Trigonal MgPb4Se5 from first principles

MgPb4Se5 was derived from MgCd4Se5 (R3m) by replacing Cd by Pb.

Structure relaxed by r2SCAN in our DFT code. Also run on that structure: G0W0@r2SCAN (VASP). Relaxed separately: PBEsol (our DFT code).

Computing times, on virtual CPUs of a shared AMD EPYC server
Method | k-points | One run
r2SCAN (our DFT code) | 7×7×7 | 4.6 min on 1 CPU
PBEsol (our DFT code) | 7×7×7 | 2.2 min on 1 CPU
SCAN+rVV10 (VASP) | 7×7×7 | not given
HSE06 (VASP) | 4×4×4 | not given
B3LYP+SOC (our DFT code) | 4×4×4 | 3.8 min on 16 CPUs
G0W0@r2SCAN (VASP) | 3×3×3 | not given
One run is the wall time to compute the 10-atom cell from scratch, at fixed geometry with those k-points, plus any analysis of its bands, orbitals and charges, which differs between methods. Semilocal runs correct the energies, forces and stresses of B3LYP+SOC (our DFT code) for a coarse k-mesh, and a single run's time leaves them out.

The cell's proportions changed by 28% as it relaxed. A machine-learned potential finds that this structure, once disturbed, distorts and gains at least 110 meV per atom. The G0W0@r2SCAN k-mesh misses a band edge, which was reached by a step of 0.59 eV along the r2SCAN bands. Spin-orbit coupling is left out of the properties listed below, though the crystal holds Pb.

The crystal is trigonal (R3m). Its primitive cell in extended XYZ format, in Å:
10
Lattice="2.1235 -3.678 0 2.1235 3.678 0 -2.1235 -1.226 22.8017" pbc="T T T"
Mg 2.124 -1.226 22.72
Se 0 0 10.329
Se 2.124 1.226 0.578
Se 0 -2.452 15.166
Se 2.124 -1.226 5.497
Se 2.124 -1.226 19.997
Pb 0 0 13.685
Pb 2.124 1.226 4.012
Pb 0 -2.452 18.539
Pb 2.124 -1.226 8.849

Property | r2SCAN | G0W0@r2SCAN | PBEsol
Band gap (eV) | 0.88 | 1.23 | 0.58
Formation energy (eV/atom) | −0.659 | n/a | −0.472
Volume per atom (Å³) | 35.62 | n/a | 34.54
Harmonic-mean electron mass (m_e) | 0.871 | n/a | 0.760
Harmonic-mean hole mass (m_e) | 0.74 | n/a | 0.63

In r2SCAN the gap is indirect; the valence edge is mainly Se p; the conduction edge is mainly Pb p. The hybrid B3LYP+SOC in our DFT code disagrees on the volume per atom, giving 38.14 Å³. mBJ in the program VASP has no result, as it failed a test of convergence.

At 0 K, r2SCAN finds a vibration that is very soft or unstable.